Relaxed structures: TaOSe

In TaOSe, every Se atom was replaced by S or Te. Each began in the structure of TaOSe, and the atoms and the lattice relaxed within its symmetry.

TaOS (Cmmm), held on the lattice of TaOSe, relaxed in PBE:
{"group": "Cmmm", "cell": {"a": 6.76, "b": 9.132, "c": 3.264}, "sites": [["O", "4h", 0.1869, 0, 0.5], ["S", "4i", 0, 0.2928, 0], ["Ta", "2a", 0, 0, 0], ["Ta", "2c", 0, 0.5, 0.5]]}
